Relaxed structures: Cd2SSe

In Cd2SSe, every Cd atom was replaced by Zn or Hg. Each began in the structure of Cd2SSe, and the atoms and the lattice relaxed within its symmetry.

Zn2SSe (P3m1), relaxed in PBE (VASP):
{"group": "P3m1", "cell": {"a": 3.948, "c": 25.934}, "sites": [["S", "1a", 0, 0, 0.223], ["S", "1c", "2/3", "1/3", 0.3429], ["S", "1c", "2/3", "1/3", 0.593], ["S", "1c", "2/3", "1/3", 0.843], ["Se", "1a", 0, 0, 0.4672], ["Se", "1a", 0, 0, 0.7172], ["Se", "1a", 0, 0, 0.9672], ["Se", "1c", "2/3", "1/3", 0.0973], ["Zn", "1a", 0, 0, 0.1321], ["Zn", "1a", 0, 0, 0.3713], ["Zn", "1a", 0, 0, 0.6213], ["Zn", "1a", 0, 0, 0.8713], ["Zn", "1c", "2/3", "1/3", 0.0017], ["Zn", "1c", "2/3", "1/3", 0.2516], ["Zn", "1c", "2/3", "1/3", 0.502], ["Zn", "1c", "2/3", "1/3", 0.752]]}

Hg2SSe (P3m1), relaxed in PBE (VASP):
{"group": "P3m1", "cell": {"a": 4.337, "c": 28.411}, "sites": [["Hg", "1a", 0, 0, 0.1317], ["Hg", "1a", 0, 0, 0.3714], ["Hg", "1a", 0, 0, 0.6213], ["Hg", "1a", 0, 0, 0.8713], ["Hg", "1c", "2/3", "1/3", 0.0017], ["Hg", "1c", "2/3", "1/3", 0.2514], ["Hg", "1c", "2/3", "1/3", 0.5016], ["Hg", "1c", "2/3", "1/3", 0.7516], ["S", "1a", 0, 0, 0.2232], ["S", "1c", "2/3", "1/3", 0.3433], ["S", "1c", "2/3", "1/3", 0.5933], ["S", "1c", "2/3", "1/3", 0.8433], ["Se", "1a", 0, 0, 0.4672], ["Se", "1a", 0, 0, 0.7172], ["Se", "1a", 0, 0, 0.9673], ["Se", "1c", "2/3", "1/3", 0.097]]}

Hg2SSe (P3m1), held on the lattice of Cd2SSe, relaxed in PBE (VASP):
{"group": "P3m1", "cell": {"a": 4.292, "c": 28.013}, "sites": [["Hg", "1a", 0, 0, 0.1318], ["Hg", "1a", 0, 0, 0.3711], ["Hg", "1a", 0, 0, 0.6211], ["Hg", "1a", 0, 0, 0.8711], ["Hg", "1c", "2/3", "1/3", 0.0017], ["Hg", "1c", "2/3", "1/3", 0.2513], ["Hg", "1c", "2/3", "1/3", 0.5016], ["Hg", "1c", "2/3", "1/3", 0.7516], ["S", "1a", 0, 0, 0.2235], ["S", "1c", "2/3", "1/3", 0.3435], ["S", "1c", "2/3", "1/3", 0.5935], ["S", "1c", "2/3", "1/3", 0.8435], ["Se", "1a", 0, 0, 0.4671], ["Se", "1a", 0, 0, 0.7171], ["Se", "1a", 0, 0, 0.9672], ["Se", "1c", "2/3", "1/3", 0.0971]]}
